Relaxed structures: GeBi2Sb2Te7

In GeBi2Sb2Te7, one Bi atom in 6 (site 2 of 2) was replaced by Zr or Sn. All runs used one cell of 36 atoms, in which the atoms and the lattice relaxed.

Zr substituting for Bi (site 2 of 2) in GeBi2Sb2Te7 (P3m1), 1 in 6, relaxed in rev-vdW-DF2 (VASP):
{"group": "P31m", "cell": {"a": 7.555, "c": 23.483}, "sites": [["Bi", "1a", 0, 0, 0.4175], ["Bi", "2b", "1/3", "2/3", 0.1539], ["Bi", "2b", "1/3", "2/3", 0.4187], ["Ge", "3c", 0, 0.3296, 0.9936], ["Sb", "3c", 0, 0.6644, 0.8417], ["Sb", "3c", 0, 0.6665, 0.5894], ["Te", "1a", 0, 0, 0.6619], ["Te", "1a", 0, 0, 0.9277], ["Te", "2b", "1/3", "2/3", 0.6618], ["Te", "2b", "1/3", "2/3", 0.9282], ["Te", "3c", 0, 0.3099, 0.2228], ["Te", "3c", 0, 0.3329, 0.771], ["Te", "3c", 0, 0.3347, 0.507], ["Te", "3c", 0, 0.6668, 0.3435], ["Te", "3c", 0, 0.6866, 0.0709], ["Zr", "1a", 0, 0, 0.1478]]}

Sn substituting for Bi (site 2 of 2) in GeBi2Sb2Te7 (P3m1), 1 in 6, relaxed in rev-vdW-DF2 (VASP):
{"group": "P31m", "cell": {"a": 7.497, "c": 23.738}, "sites": [["Bi", "1a", 0, 0, 0.4158], ["Bi", "2b", "1/3", "2/3", 0.1568], ["Bi", "2b", "1/3", "2/3", 0.4169], ["Ge", "3c", 0, 0.337, 0.9981], ["Sb", "3c", 0, 0.6667, 0.5883], ["Sb", "3c", 0, 0.6685, 0.8428], ["Sn", "1a", 0, 0, 0.1548], ["Te", "1a", 0, 0, 0.6607], ["Te", "1a", 0, 0, 0.9254], ["Te", "2b", "1/3", "2/3", 0.6606], ["Te", "2b", "1/3", "2/3", 0.926], ["Te", "3c", 0, 0.3262, 0.2298], ["Te", "3c", 0, 0.3333, 0.5048], ["Te", "3c", 0, 0.3342, 0.77], ["Te", "3c", 0, 0.6648, 0.0663], ["Te", "3c", 0, 0.6653, 0.3409]]}
